Relaxed structures: Zr3Fe2Si3

In Zr3Fe2Si3, one Si atom in 18 (next to 2 Fe and 7 Zr) was replaced by Ge or Sn. All runs used one cell of 48 atoms, in which the atoms and the lattice relaxed.

Zr3Fe2Si3 (Cmcm), relaxed in r2SCAN:
{"group": "Cmcm", "cell": {"a": 3.844, "b": 10.007, "c": 12.945}, "sites": [["Fe", "8f", 0, 0.2788, 0.5801], ["Si", "4c", 0, 0.1679, 0.75], ["Si", "8f", 0, 0.114, 0.0427], ["Zr", "4c", 0, 0.1351, 0.25], ["Zr", "8f", 0, 0.4207, 0.1133]]}

Zr3Fe2Si3 (Cmcm), relaxed in PBEsol:
{"group": "Cmcm", "cell": {"a": 3.814, "b": 9.965, "c": 12.857}, "sites": [["Fe", "8f", 0, 0.2784, 0.5809], ["Si", "4c", 0, 0.1674, 0.75], ["Si", "8f", 0, 0.1132, 0.0427], ["Zr", "4c", 0, 0.1357, 0.25], ["Zr", "8f", 0, 0.4219, 0.1137]]}

Zr3Fe2Si3 (Cmcm), relaxed in HSE06:
{"group": "Cmcm", "cell": {"a": 3.836, "b": 9.939, "c": 12.93}, "sites": [["Fe", "8f", 0, 0.2774, 0.5796], ["Si", "4c", 0, 0.1682, 0.75], ["Si", "8f", 0, 0.1147, 0.0438], ["Zr", "4c", 0, 0.1335, 0.25], ["Zr", "8f", 0, 0.4167, 0.1112]]}

Ge substituting for Si (next to 2 Fe and 7 Zr) in Zr3Fe2Si3 (Cmcm), 1 in 18, relaxed in r2SCAN:
{"group": "Amm2", "cell": {"a": 12.959, "b": 11.55, "c": 10.004}, "sites": [["Fe", "4c", 0.1731, 0, 0.0525], ["Fe", "4c", 0.3299, 0, 0.6121], ["Fe", "8f", 0.1698, 0.1665, 0.5545], ["Fe", "8f", 0.3303, 0.1669, 0.1122], ["Ge", "2a", 0, 0, 0.1678], ["Si", "2b", 0.5, 0, 0.5016], ["Si", "4c", 0.2073, 0, 0.447], ["Si", "4c", 0.293, 0, 0.2194], ["Si", "4d", 0, 0.1667, 0.6665], ["Si", "4e", 0.5, 0.1665, 0.0012], ["Si", "8f", 0.2075, 0.1671, 0.9472], ["Si", "8f", 0.293, 0.1665, 0.7191], ["Zr", "2a", 0, 0, 0.4707], ["Zr", "2b", 0.5, 0, 0.1983], ["Zr", "4c", 0.1368, 0, 0.7547], ["Zr", "4c", 0.3636, 0, 0.9124], ["Zr", "4d", 0, 0.1679, 0.9675], ["Zr", "4e", 0.5, 0.1671, 0.6981], ["Zr", "8f", 0.1382, 0.1678, 0.2538], ["Zr", "8f", 0.3635, 0.1667, 0.4129]]}

Ge substituting for Si (next to 2 Fe and 7 Zr) in Zr3Fe2Si3 (Cmcm), 1 in 18, relaxed in PBEsol:
{"group": "Amm2", "cell": {"a": 12.871, "b": 11.456, "c": 9.967}, "sites": [["Fe", "4c", 0.1723, 0, 0.0531], ["Fe", "4c", 0.3306, 0, 0.6117], ["Fe", "8f", 0.169, 0.1665, 0.5549], ["Fe", "8f", 0.3312, 0.1668, 0.1118], ["Ge", "2a", 0, 0, 0.168], ["Si", "2b", 0.5, 0, 0.501], ["Si", "4c", 0.2073, 0, 0.4463], ["Si", "4c", 0.293, 0, 0.2203], ["Si", "4d", 0, "1/6", 0.6672], ["Si", "4e", 0.5, 0.1665, 0.0004], ["Si", "8f", 0.2075, 0.1671, 0.9465], ["Si", "8f", 0.293, 0.1665, 0.7198], ["Zr", "2a", 0, 0, 0.4712], ["Zr", "2b", 0.5, 0, 0.1974], ["Zr", "4c", 0.1364, 0, 0.7561], ["Zr", "4c", 0.364, 0, 0.911], ["Zr", "4d", 0, 0.1683, 0.9683], ["Zr", "4e", 0.5, 0.1673, 0.6974], ["Zr", "8f", 0.1377, 0.1676, 0.2551], ["Zr", "8f", 0.3638, 0.1666, 0.4116]]}

Ge substituting for Si (next to 2 Fe and 7 Zr) in Zr3Fe2Si3 (Cmcm), 1 in 18, relaxed in HSE06:
{"group": "Amm2", "cell": {"a": 12.948, "b": 11.522, "c": 9.938}, "sites": [["Fe", "4c", 0.1736, 0, 0.0538], ["Fe", "4c", 0.3297, 0, 0.6106], ["Fe", "8f", 0.1703, 0.1665, 0.5559], ["Fe", "8f", 0.3296, 0.1669, 0.1106], ["Ge", "2a", 0, 0, 0.1679], ["Si", "2b", 0.5, 0, 0.501], ["Si", "4c", 0.2062, 0, 0.4478], ["Si", "4c", 0.2942, 0, 0.2186], ["Si", "4d", 0, 0.1667, 0.6667], ["Si", "4e", 0.5, 0.1665, 0.0015], ["Si", "8f", 0.2063, 0.1671, 0.9478], ["Si", "8f", 0.2942, 0.1664, 0.7184], ["Zr", "2a", 0, 0, 0.4695], ["Zr", "2b", 0.5, 0, 0.2], ["Zr", "4c", 0.1385, 0, 0.7509], ["Zr", "4c", 0.3612, 0, 0.9166], ["Zr", "4d", 0, 0.1676, 0.9664], ["Zr", "4e", 0.5, 0.1669, 0.6993], ["Zr", "8f", 0.1406, 0.1679, 0.2499], ["Zr", "8f", 0.3616, 0.1668, 0.4166]]}

Sn substituting for Si (next to 2 Fe and 7 Zr) in Zr3Fe2Si3 (Cmcm), 1 in 18, relaxed in r2SCAN:
{"group": "Amm2", "cell": {"a": 13.004, "b": 11.617, "c": 10.013}, "sites": [["Fe", "4c", 0.1803, 0, 0.0478], ["Fe", "4c", 0.3291, 0, 0.6121], ["Fe", "8f", 0.1696, 0.1657, 0.5543], ["Fe", "8f", 0.3316, 0.1674, 0.112], ["Si", "2b", 0.5, 0, 0.5029], ["Si", "4c", 0.2074, 0, 0.4459], ["Si", "4c", 0.2938, 0, 0.2191], ["Si", "4d", 0, 0.1655, 0.6716], ["Si", "4e", 0.5, 0.1662, 0.0006], ["Si", "8f", 0.208, 0.1682, 0.9479], ["Si", "8f", 0.2942, 0.1658, 0.7183], ["Sn", "2a", 0, 0, 0.1652], ["Zr", "2a", 0, 0, 0.4773], ["Zr", "2b", 0.5, 0, 0.1979], ["Zr", "4c", 0.1372, 0, 0.7588], ["Zr", "4c", 0.3646, 0, 0.9121], ["Zr", "4d", 0, 0.1799, 0.964], ["Zr", "4e", 0.5, 0.1689, 0.6975], ["Zr", "8f", 0.1428, 0.1722, 0.2534], ["Zr", "8f", 0.3639, 0.1665, 0.4136]]}

Sn substituting for Si (next to 2 Fe and 7 Zr) in Zr3Fe2Si3 (Cmcm), 1 in 18, relaxed in PBEsol:
{"group": "Amm2", "cell": {"a": 12.913, "b": 11.527, "c": 9.974}, "sites": [["Fe", "4c", 0.1801, 0, 0.0486], ["Fe", "4c", 0.3296, 0, 0.6117], ["Fe", "8f", 0.1686, 0.1655, 0.5549], ["Fe", "8f", 0.3325, 0.1673, 0.1118], ["Si", "2b", 0.5, 0, 0.5027], ["Si", "4c", 0.2073, 0, 0.4449], ["Si", "4c", 0.2941, 0, 0.2203], ["Si", "4d", 0, 0.1654, 0.6725], ["Si", "4e", 0.5, 0.1662, 0.9995], ["Si", "8f", 0.2081, 0.1684, 0.9474], ["Si", "8f", 0.2941, 0.1659, 0.7191], ["Sn", "2a", 0, 0, 0.1647], ["Zr", "2a", 0, 0, 0.4776], ["Zr", "2b", 0.5, 0, 0.1965], ["Zr", "4c", 0.1367, 0, 0.7603], ["Zr", "4c", 0.3651, 0, 0.9102], ["Zr", "4d", 0, 0.1811, 0.9647], ["Zr", "4e", 0.5, 0.1694, 0.6968], ["Zr", "8f", 0.1423, 0.1718, 0.2544], ["Zr", "8f", 0.3641, 0.1663, 0.4124]]}

Sn substituting for Si (next to 2 Fe and 7 Zr) in Zr3Fe2Si3 (Cmcm), 1 in 18, relaxed in HSE06:
{"group": "Amm2", "cell": {"a": 12.989, "b": 11.599, "c": 9.941}, "sites": [["Fe", "4c", 0.1796, 0, 0.0473], ["Fe", "4c", 0.3285, 0, 0.6108], ["Fe", "8f", 0.1702, 0.1657, 0.555], ["Fe", "8f", 0.3302, 0.1675, 0.1101], ["Si", "2b", 0.5, 0, 0.5015], ["Si", "4c", 0.2063, 0, 0.4469], ["Si", "4c", 0.2944, 0, 0.2174], ["Si", "4d", 0, 0.1656, 0.6725], ["Si", "4e", 0.5, 0.1664, 0.0015], ["Si", "8f", 0.2067, 0.1685, 0.9481], ["Si", "8f", 0.2952, 0.1657, 0.7173], ["Sn", "2a", 0, 0, 0.168], ["Zr", "2a", 0, 0, 0.4779], ["Zr", "2b", 0.5, 0, 0.2003], ["Zr", "4c", 0.1394, 0, 0.7562], ["Zr", "4c", 0.3628, 0, 0.9165], ["Zr", "4d", 0, 0.1781, 0.9638], ["Zr", "4e", 0.5, 0.168, 0.6987], ["Zr", "8f", 0.145, 0.173, 0.2498], ["Zr", "8f", 0.3623, 0.1667, 0.417]]}
